Relaxed structures: CdSO4

In CdSO4 at 1.5 GPa, every S atom was replaced by Se or Te. Each began in the structure of CdSO4, and the atoms and the lattice relaxed at 1.5 GPa within its symmetry.

CdSO4 (F-43m), at 1.5 GPa, relaxed in LDA (VASP):
{"group": "F-43m", "cell": {"a": 8.158}, "sites": [["Cd", "4c", 0.25, 0.25, 0.25], ["O", "16e", 0.1033, 0.1033, 0.1033], ["S", "4a", 0, 0, 0]]}

CdSO4 (F-43m), at 1.5 GPa, relaxed in r2SCAN+rVV10 (VASP):
{"group": "F-43m", "cell": {"a": 8.228}, "sites": [["Cd", "4c", 0.25, 0.25, 0.25], ["O", "16e", 0.1023, 0.1023, 0.1023], ["S", "4a", 0, 0, 0]]}

CdSeO4 (F-43m), at 1.5 GPa, relaxed in r2SCAN (VASP):
{"group": "F-43m", "cell": {"a": 8.63}, "sites": [["Cd", "4c", 0.25, 0.25, 0.25], ["O", "16e", 0.109, 0.109, 0.109], ["Se", "4a", 0, 0, 0]]}

CdSeO4 (F-43m), at 1.5 GPa, relaxed in PBEsol (GPAW):
{"group": "F-43m", "cell": {"a": 8.595}, "sites": [["Cd", "4c", 0.25, 0.25, 0.25], ["O", "16e", 0.1101, 0.1101, 0.1101], ["Se", "4a", 0, 0, 0]]}

CdSeO4 (F-43m), at 1.5 GPa, relaxed in LDA (VASP):
{"group": "F-43m", "cell": {"a": 8.542}, "sites": [["Cd", "4c", 0.25, 0.25, 0.25], ["O", "16e", 0.1102, 0.1102, 0.1102], ["Se", "4a", 0, 0, 0]]}

CdSeO4 (F-43m), at 1.5 GPa, relaxed in r2SCAN+rVV10 (VASP):
{"group": "F-43m", "cell": {"a": 8.615}, "sites": [["Cd", "4c", 0.25, 0.25, 0.25], ["O", "16e", 0.1091, 0.1091, 0.1091], ["Se", "4a", 0, 0, 0]]}

CdTeO4 (F-43m), at 1.5 GPa, relaxed in r2SCAN (VASP):
{"group": "F-43m", "cell": {"a": 9.009}, "sites": [["Cd", "4c", 0.25, 0.25, 0.25], ["O", "16e", 0.115, 0.115, 0.115], ["Te", "4a", 0, 0, 0]]}

CdTeO4 (F-43m), at 1.5 GPa, relaxed in PBEsol (GPAW):
{"group": "F-43m", "cell": {"a": 8.953}, "sites": [["Cd", "4c", 0.25, 0.25, 0.25], ["O", "16e", 0.1159, 0.1159, 0.1159], ["Te", "4a", 0, 0, 0]]}

CdTeO4 (F-43m), at 1.5 GPa, relaxed in LDA (VASP):
{"group": "F-43m", "cell": {"a": 8.928}, "sites": [["Cd", "4c", 0.25, 0.25, 0.25], ["O", "16e", 0.1165, 0.1165, 0.1165], ["Te", "4a", 0, 0, 0]]}

CdTeO4 (F-43m), at 1.5 GPa, relaxed in r2SCAN+rVV10 (VASP):
{"group": "F-43m", "cell": {"a": 8.994}, "sites": [["Cd", "4c", 0.25, 0.25, 0.25], ["O", "16e", 0.1152, 0.1152, 0.1152], ["Te", "4a", 0, 0, 0]]}
